Ba2SrFeSn2O9 (P3m1)

This crystal was modelled from Sr3FeSn2O9 (P-3m1) by replacing 66.7% of the Sr by Ba in an ordered pattern.

How was it computed?
Our DFT code relaxed the cell in r2SCAN, with our DFT code's soft PAW datasets, plane waves to 500 eV, Gaussian smearing of 0.1 eV. A copy was also relaxed with the hybrid HSE06 (our DFT code).

Computing times, on virtual CPUs of a shared AMD EPYC server
Method | k-points | One run
r2SCAN (our DFT code) | 6×6×4 | 3.9 min on 1 CPU
r2SCAN (VASP) | 6×6×4 | not given
MS-PBEl (VASP) | 6×6×4 | not given
r2SCAN+rVV10 (our DFT code) | 6×6×4 | 61 s on 6 CPUs
HSE06 (our DFT code) | 6×6×4 | 2 min on 8 CPUs
HISS (our DFT code) | 6×6×4 | 2.2 min on 8 CPUs
One run is the wall time to compute the 15-atom cell from scratch, at fixed geometry with those k-points, plus any analysis of its bands, orbitals and charges, which differs between methods.

HSE06 tends to make a metal's bands too wide and its moments too large, so a GGA is often nearer to measurement. The density of states is a broadened average over interpolated bands, and can be 20% or more from the value at the Fermi level itself. The spins were started parallel, and another order may lie lower.

Where are the atoms?
{"space_group": "P3m1 (No. 156)", "abc_angstrom": [5.717, 5.717, 7.013], "angles": [90, 90, 120], "sites": [["O", "3d", 0.5019, 0.0038, 0.9956], ["O", "3d", 0.1619, 0.3238, 0.6603], ["O", "3d", 0.3283, 0.1642, 0.3449], ["Fe", "1a", 0, 0, 0.5018], ["Ba", "1a", 0, 0, 0.998], ["Ba", "1b", 0.3333, 0.6667, 0.3394], ["Sr", "1c", 0.6667, 0.3333, 0.6593], ["Sn", "1b", 0.3333, 0.6667, 0.8283], ["Sn", "1c", 0.6667, 0.3333, 0.1708]]}

What does the calculation predict?
Method | Formation energy (eV/atom) | Spin moment per atom (μB) | Volume per atom (Å³) | Density of states within 0.4 eV of E_F (states/eV per atom)
r2SCAN | −2.344 | 0.27 | 13.23 | 0.10
HSE06 | −2.124 | 0.27 | 13.20 | 0.08

It has no band gap in r2SCAN, and the states at the Fermi level are mainly O p and Fe d. It has none in HSE06 or HISS either. PBEsol+DMFT in the program w2dynamics has no result, as its self-consistent loop didn't settle.

What is known of its stability?
At 0 K, the machine-learned potential MACE-MPA-0 finds it unstable, with imaginary vibration at the zone centre (down to 79i cm⁻¹).